Ti4CrN5 (I4/m)

The starting structure is that of TiN (Fm-3m), with 1/5 of the Ti replaced by Cr in one ordered arrangement.

We optimised the atoms and lattice with plane-wave r2SCAN in VASP, keeping the symmetry. We then ran LDA (GPAW) on the result. For comparison we relaxed it with PBEsol (VASP) and the machine-learned potential SevenNet-l3i5.

Computing times, on virtual CPUs of a shared Intel Xeon server
Method | k-points | One run
r2SCAN (VASP) | 9×9×9 | not given
r2SCAN (GPAW) | 9×9×9 | 21 min on 8 CPUs
PBEsol (VASP) | 9×9×9 | not given
LDA (GPAW) | 9×9×9 | 8 min on 8 CPUs
LAK (VASP) | 9×9×9 | not given
HSE06 (VASP) | 5×5×5 | not given
SevenNet-l3i5 | n/a | 1.5 s on 1 CPU
One run is the wall time to compute the 10-atom cell from scratch, at fixed geometry with those k-points, plus any analysis of its bands, orbitals and charges, which differs between methods.

r2SCAN tends to overstate a metal's moments. The density of states is a broadened average over interpolated bands, and can be 20% or more from the value at the Fermi level itself. The spins were started parallel, and another order may lie lower.

The crystal is tetragonal (I4/m). Its primitive cell in POSCAR format:
Ti4CrN5
1.0
-3.34 3.34 2.114
3.34 -3.34 2.114
3.34 3.34 -2.114
N Ti Cr
5 4 1
Direct
0.703 0.0973 0.8003
0.297 0.9027 0.1997
0.9027 0.703 0.6057
0.5 0.5 0
0.0973 0.297 0.3943
0.6037 0.7983 0.4019
0.2017 0.6037 0.8054
0.7983 0.3963 0.1946
0.3963 0.2017 0.5981
0 0 0

Property | r2SCAN | PBEsol | SevenNet-l3i5 | LDA
Formation energy (eV/atom) | −1.727 | −1.670 | −1.482 | n/a
Spin moment per atom (μB) | 0.24 | 0.15 | n/a | 0.17
Volume per atom (Å³) | 9.43 | 9.12 | 9.48 | n/a
Bulk modulus (GPa) | n/a | n/a | 254 | n/a
Density of states at E_F (states/eV per atom) | 0.44 | 0.45 | n/a | 0.54

It has no band gap in r2SCAN, and the states at the Fermi level are mainly Ti d.

At 0 K, SevenNet-l3i5 finds no imaginary vibration in a supercell of 80 atoms.